Crystal record: NaCoMnF6 (P42nm)

The starting structure is that of LiMnVF6 (P42nm), with Mn replaced by Co, Li replaced by Na, and V replaced by Mn.

Method
VASP relaxed the atoms and the lattice in PBE+U, with PBE PAW potentials (F, Na_pv, Mn_pv, Co), a 520 eV cutoff, Gaussian smearing of 0.05 eV, U = 3.9 eV on Mn d, U = 3.32 eV on Co d and 5×5×2 k-points along the computed cell's own vectors. r2SCAN was run once at that geometry, with no U, from the same starting spins. The spins are collinear and spin–orbit coupling is left out, so no moment has an orbital part. An atom's moment is the part within a sphere round it, so the atoms' moments needn't add up to the cell's. In a test, such moments on V to Ni lay typically 0.2 to 0.4 μB from measured ordered moments. In a test, a search of spin orders like the one below ended with antiparallel spins for three in four known antiferromagnets, and with parallel ones for seven in eight ferromagnets.

Computing times, on virtual CPUs of a shared server
Method | k-points | Work | Runs | Total CPU time
PBE+U (VASP) | 5×5×2 | 1 cell of 18 atoms, relaxed | 15 | 3.1 h
r2SCAN (VASP) | 5×5×2 | 1 cell of 18 atoms, fixed geometry | 1 | 31 min
A total includes any relaxation, mostly from another method's geometry, and further runs for band edges, spin states, other properties or references, whose cells and meshes can differ.

The PBE+U formation energy is against the pure elements, each relaxed by the same method but with no U on Mn or Co. It includes the fitted corrections of Wang et al. (2021) that the Materials Project uses: −0.462 eV for each F, −1.668 eV for each Mn and −1.638 eV for each Co. In a test on known compounds, such values lay typically 0.05 eV per atom from measured enthalpies, and over 0.18 in one case of ten. It doesn't show whether the crystal is stable against other compounds.

Structure
The crystal is tetragonal (P42nm). Its 18-atom cell in fractional coordinates:
a, b, c = 4.846, 4.846, 9.764 Å; α, β, γ = 90°, 90°, 90°
F 0.2084 0.7916 0.5163
F 0.7916 0.2084 0.5163
F 0.7084 0.7084 0.0163
F 0.2916 0.2916 0.0163
F 0.181 0.819 0.8295
F 0.819 0.181 0.8295
F 0.681 0.681 0.3295
F 0.319 0.319 0.3295
F 0.775 0.225 0.1551
F 0.225 0.775 0.1551
F 0.275 0.275 0.6551
F 0.725 0.725 0.6551
Na 0.5 0.5 0.8329
Na 0 0 0.3329
Mn 0.5 0.5 0.1643
Mn 0 0 0.6643
Co 0.5 0.5 0.4972
Co 0 0 0.9972

Spin moments in μB, in the same order of atoms:
PBE+U: 0.04 0.04 0.04 0.04 0.05 0.05 0.05 0.05 0.00 0.00 0.00 0.00 0.00 0.00 3.88 3.88 2.78 2.78
r2SCAN: 0.06 0.06 0.06 0.06 0.07 0.07 0.07 0.07 0.01 0.01 0.01 0.01 0.00 0.00 3.81 3.81 2.74 2.74

Results
Property | Method and value
Net spin moment of the 18-atom cell | PBE+U gives 14.00 μB, r2SCAN gives 14.01 μB
Formation energy | PBE+U gives −2.693 eV/atom
Volume | PBE+U gives 12.74 Å³ per atom

In PBE+U the state given has parallel spins, and a gap at the computed k-points. Its spins started with sizes of 5 μB on Mn and 4 μB on Co. The crystal was first relaxed from a start with parallel spins, and two other patterns of signs were then tried at that geometry. The first state is the one given. The nearest other had antiparallel spins that don't cancel, with a net moment of 2.00 μB for this cell, and lay 4 meV per atom of Co or Mn above it. So small a difference leaves the true order open. The same was done from low starting moments on Co, which ended 74 meV per atom higher, with up to 0.1 μB on Co. The relaxation kept the symmetry of the atoms and their starting spins. Any distortions of under 0.02 Å were then averaged out.